Computed properties of BaSr5GaBiO2 (P4/mmm)

This crystal was derived from Ba6GaBiO2 (P4/mmm; itself made from Ca3PbO by substitution) by replacing 83.3% of the Ba by Sr in an ordered pattern.

Method
We optimised the atoms and lattice with plane-wave r2SCAN, keeping the symmetry. For comparison we relaxed it with PBE and the machine-learned potential SevenNet-l3i5.

Computing times, on virtual CPUs of a shared Intel Xeon (Granite Rapids) server
Method | k-points | One run
r2SCAN | 6×6×3 | 38 s on 1 CPU
PBE | 6×6×3 | 21 s on 1 CPU
r2SCAN+rVV10 | 6×6×3 | 70 s on 1 CPU
SevenNet-l3i5 | n/a | under 1 s on 1 CPU
One run is the wall time to compute the 10-atom cell from scratch, at fixed geometry with those k-points, plus any analysis of its bands, orbitals and charges, which differs between methods.

The density of states is a broadened average over interpolated bands, and can be 20% or more from the value at the Fermi level itself.

Structure
The crystal is tetragonal (P4/mmm). Its primitive cell in extended XYZ format, in Å:
10
Lattice="5.1538 0 0 0 5.1538 0 0 0 10.4906" pbc="T T T"
O 2.577 2.577 2.754
O 2.577 2.577 7.736
Ga 0 0 0
Sr 0 2.577 2.508
Sr 2.577 0 2.508
Sr 0 2.577 7.982
Sr 2.577 2.577 5.245
Sr 2.577 0 7.982
Ba 2.577 2.577 0
Bi 0 0 5.245

Stability
At 0 K, SevenNet-l3i5 finds it unstable, with imaginary vibration in a supercell of 40 atoms (down to 29i cm⁻¹).

Properties
Method | Formation energy (eV/atom) | Volume per atom (Å³) | Bulk modulus (GPa) | Density of states within 0.4 eV of E_F (states/eV per atom)
r2SCAN | −1.566 | 27.86 | n/a | 0.18
PBE | −1.386 | 28.52 | n/a | 0.26
SevenNet-l3i5 | −1.419 | 29.10 | 29 | n/a

It has no band gap in r2SCAN.